Crystal record: Y3Cr5GeO14 (P3)

The starting structure is that of La3Ga5SiO14 (P3), with Ga replaced by Cr, Si replaced by Ge, and La replaced by Y.

Method
VASP relaxed the atoms and the lattice in PBE+U, with PBE PAW potentials (O, Cr_pv, Ge_d, Y_sv), a 520 eV cutoff, Gaussian smearing of 0.05 eV, U = 3.7 eV on Cr d and 3×3×4 k-points along the computed cell's own vectors. r2SCAN was run once at that geometry, with no U, from the same starting spins. Its potential for Cr has the 3p shell in the core. The spins are collinear and spin–orbit coupling is left out, so no moment has an orbital part. An atom's moment is the part within a sphere round it, so the atoms' moments needn't add up to the cell's. In a test, such moments on V to Ni lay typically 0.2 to 0.4 μB from measured ordered moments. In a test, a search of spin orders like the one below ended with antiparallel spins for three in four known antiferromagnets, and with parallel ones for seven in eight ferromagnets.

Computing times, on virtual CPUs of a shared Intel Xeon server
Method | k-points | Work | Runs | Total CPU time
PBE+U (VASP) | 3×3×4 | 1 cell of 23 atoms, relaxed | 4 | 83 min
r2SCAN (VASP) | 3×3×4 | 1 cell of 23 atoms, fixed geometry | 1 | 49 min
A total includes any relaxation, mostly from another method's geometry, and further runs for band edges, spin states, other properties or references, whose cells and meshes can differ.

A machine-learned potential finds that the relaxed structure, once disturbed, distorts and gains about 53 meV per atom or more. The PBE+U formation energy is against the pure elements, each relaxed by the same method but with no U on Cr. It includes the fitted corrections of Wang et al. (2021) that the Materials Project uses: −0.687 eV for each O and −1.999 eV for each Cr. In a test on known compounds, such values lay typically 0.05 eV per atom from measured enthalpies, and over 0.18 in one case of ten. It doesn't show whether the crystal is stable against other compounds.

Structure
The crystal is trigonal (P3). Its 23-atom cell in extended XYZ format, in Å:
23
Lattice="7.9052 0 0 -3.9526 6.8461 0 0 0 5.293" pbc="T T T"
O 0 0 1.048
O 0 4.564 4.421
O 0.921 3.304 1.433
O 0.631 5.992 1.433
O -1.552 4.396 1.433
O 0.665 1.492 3.59
O 2.328 6.676 3.59
O -2.993 5.524 3.59
O 2.813 3.428 4.094
O 3.53 0.722 4.094
O 5.515 2.696 4.094
O 2.891 1.133 1.363
O 5.478 1.937 1.363
O 3.489 3.776 1.363
Cr 4.711 0.676 2.595
Cr 4.964 3.742 2.595
Cr 2.182 2.428 2.595
Cr 3.953 2.282 0.031
Cr 0 4.564 2.536
Ge 0 0 2.833
Y 2.175 5.094 0.063
Y -1.547 6.183 0.063
Y -0.629 2.415 0.063

Spin moments in μB, in the same order of atoms:
PBE+U: 0.00 −0.01 −0.04 −0.04 −0.04 −0.01 −0.01 −0.01 0.00 0.00 0.00 −0.04 −0.04 −0.04 2.92 2.92 2.92 2.96 2.90 0.01 0.04 0.04 0.04
r2SCAN: 0.00 0.02 −0.02 −0.02 −0.02 0.00 0.00 0.00 0.03 0.03 0.03 0.00 0.00 0.00 2.84 2.84 2.84 2.90 2.84 0.02 0.05 0.05 0.05

Results
Property | Method and value
Net spin moment of the 23-atom cell | PBE+U gives 15.00 μB, r2SCAN gives 15.00 μB
Formation energy | PBE+U gives −2.706 eV/atom
Volume | PBE+U gives 12.45 Å³ per atom

In PBE+U the state given has parallel spins, and a gap at the computed k-points. Its spins started with sizes of 4 μB on Cr. The crystal was first relaxed from a start with parallel spins, and two other patterns of signs were then tried at that geometry. The first state is the one given. The nearest other had antiparallel spins that don't cancel, with a net moment of 9.00 μB for this cell, and lay 14 meV per atom of Cr above it. An order that wasn't tried may lie lower. The relaxation kept the symmetry of the atoms and their starting spins. Any distortions of under 0.02 Å were then averaged out.